Relaxed structures: Hf4AuAgAl6

Biaxial strain was applied to Hf4AuAgAl6 in the (001) plane. Positive strain is tensile. Indices refer to the conventional cell of the ordered crystal (C2/m). The atoms and the rest of the lattice relaxed, so that the only stress is the imposed one.

Hf4AuAgAl6 (C2/m), -2% biaxial strain in the (001) plane, relaxed in PBEsol (VASP):
{"group": "C2/m", "cell": {"a": 8.815, "b": 5.181, "c": 9.232, "beta": 109.16}, "sites": [["Ag", "2a", 0, 0, 0], ["Al", "4e", 0.25, 0.25, 0], ["Al", "4f", 0.25, 0.25, 0.5], ["Al", "4i", 0.2487, 0, 0.2501], ["Au", "2d", 0, 0.5, 0.5], ["Hf", "4i", 0.0645, 0.5, 0.1894], ["Hf", "4i", 0.0651, 0, 0.6885]]}

Hf4AuAgAl6 (C2/m), -1% biaxial strain in the (001) plane, relaxed in PBEsol (VASP):
{"group": "C2/m", "cell": {"a": 8.904, "b": 5.234, "c": 9.192, "beta": 109.53}, "sites": [["Ag", "2a", 0, 0, 0], ["Al", "4e", 0.25, 0.25, 0], ["Al", "4f", 0.25, 0.25, 0.5], ["Al", "4i", 0.2487, 0, 0.2501], ["Au", "2d", 0, 0.5, 0.5], ["Hf", "4i", 0.0646, 0.5, 0.1892], ["Hf", "4i", 0.0653, 0, 0.6883]]}

Hf4AuAgAl6 (C2/m), +1% biaxial strain in the (001) plane, relaxed in PBEsol (VASP):
{"group": "C2/m", "cell": {"a": 9.084, "b": 5.34, "c": 9.121, "beta": 110.23}, "sites": [["Ag", "2a", 0, 0, 0], ["Al", "4e", 0.25, 0.25, 0], ["Al", "4f", 0.25, 0.25, 0.5], ["Al", "4i", 0.2489, 0, 0.2503], ["Au", "2d", 0, 0.5, 0.5], ["Hf", "4i", 0.0648, 0.5, 0.1887], ["Hf", "4i", 0.0656, 0, 0.6877]]}

Hf4AuAgAl6 (C2/m), +2% biaxial strain in the (001) plane, relaxed in PBEsol (VASP):
{"group": "C2/m", "cell": {"a": 9.174, "b": 5.393, "c": 9.089, "beta": 110.58}, "sites": [["Ag", "2a", 0, 0, 0], ["Al", "4e", 0.25, 0.25, 0], ["Al", "4f", 0.25, 0.25, 0.5], ["Al", "4i", 0.2491, 0, 0.2503], ["Au", "2d", 0, 0.5, 0.5], ["Hf", "4i", 0.0649, 0.5, 0.1884], ["Hf", "4i", 0.0659, 0, 0.6873]]}

Hf4AuAgAl6 (C2/m), +2% biaxial strain in the (001) plane, other dimensions held, relaxed in PBEsol (VASP):
{"group": "C2/m", "cell": {"a": 9.174, "b": 5.393, "c": 9.176, "beta": 110.25}, "sites": [["Ag", "2a", 0, 0, 0], ["Al", "4e", 0.25, 0.25, 0], ["Al", "4f", 0.25, 0.25, 0.5], ["Al", "4i", 0.2491, 0, 0.2504], ["Au", "2d", 0, 0.5, 0.5], ["Hf", "4i", 0.065, 0.5, 0.1888], ["Hf", "4i", 0.0658, 0, 0.6876]]}
